Relaxed structures: Ge3Si3N8

One point defect at a time was put into Ge3Si3N8: Ge-on-Si antisite (6-fold site); Ge-on-Si antisite (4-fold site). The perfect cell has 28 atoms. Its lattice was held, and the atoms relaxed.

A neutral Ge-on-Si antisite (6-fold site) in Ge3Si3N8 (R-3m), 28-atom cell, relaxed in PBE (GPAW):
{"group": "R-3m", "cell": {"a": 5.704, "c": 27.93}, "sites": [["Ge", "3a", 0, 0, 0], ["Ge", "18h", 0.0011, 0.5006, 0.2494], ["N", "6c", 0, 0, 0.123], ["N", "6c", 0, 0, 0.3769], ["N", "18h", 0.0083, 0.5042, 0.624], ["N", "18h", 0.017, 0.5085, 0.1264], ["Si", "3b", 0, 0, 0.5], ["Si", "6c", 0, 0, 0.1869], ["Si", "6c", 0, 0, 0.3125]]}
